Crystal record: Ti3ZnC (Pm-3m)

This crystal was derived from Ti3GaC (Pm-3m) by replacing Ga by Zn.

How was it computed?
Our DFT code relaxed the cell in r2SCAN, with our DFT code's soft PAW datasets, plane waves to 500 eV, Gaussian smearing of 0.1 eV. A copy was also relaxed with the hybrid HSE06 (our DFT code).

Computing times, on virtual CPUs of a shared AMD EPYC server
Method | k-points | One run
r2SCAN (our DFT code) | 8×8×8 | 14 s on 1 CPU
rSCAN (VASP) | 8×8×8 | not given
HSE06 (our DFT code) | 7×7×7 | 25 s on 2 CPUs
One run is the wall time to compute the 5-atom cell from scratch, at fixed geometry with those k-points, plus any analysis of its bands, orbitals and charges, which differs between methods.

The formation energy's elemental references include diamond-cubic C. The plasma energy is the unscreened one, from the bands' slopes on the Fermi surface, which was sampled on a fine grid of its own, and not on the k-mesh. It is not the plasmon's energy, which is shifted by transitions between bands. Among metals that have been measured, Drude fits to optical data mostly come within 10% of such values for simple and noble metals. They are up to about 40% lower for transition metals and their compounds, and lower still for strongly correlated ones. The product ρλ of resistivity and mean free path follows from the Fermi surface alone, which was sampled on a fine grid of its own, and not on the k-mesh. It assumes one mean free path λ for all electrons, and gives neither ρ nor λ by itself. The smaller it is, the less resistivity a thin film's or wire's surfaces add. As a guide to real films it is rough: among metals that have been measured, fits to resistivity against thickness match it for some, and are larger for most, at times tenfold. HSE06 tends to make a metal's bands too wide and its moments too large, so a GGA is often nearer to measurement.

Where are the atoms?
The crystal is cubic (Pm-3m). Its primitive cell in extended XYZ format, in Å:
5
Lattice="4.1485 0 0 0 4.1485 0 0 0 4.1485" pbc="T T T"
C 2.074 2.074 2.074
Ti 0 2.074 2.074
Ti 2.074 0 2.074
Ti 2.074 2.074 0
Zn 0 0 0

What does the calculation predict?
Property | Method and value
Formation energy (eV/atom) | r2SCAN gives −0.596, HSE06 gives −0.582
Volume per atom (Å³) | r2SCAN gives 14.28, HSE06 gives 14.15
Drude plasma energy (mean over directions), in eV | r2SCAN gives 3.48
Resistivity times mean free path, ρλ (mean over directions), in 10⁻¹⁶ Ω m² | r2SCAN gives 13.8

It has no band gap in r2SCAN, and the states at the Fermi level are mainly Ti d. It has none in HSE06 either.

What is known of its stability?
At 0 K, r2SCAN finds no imaginary vibration at the zone centre.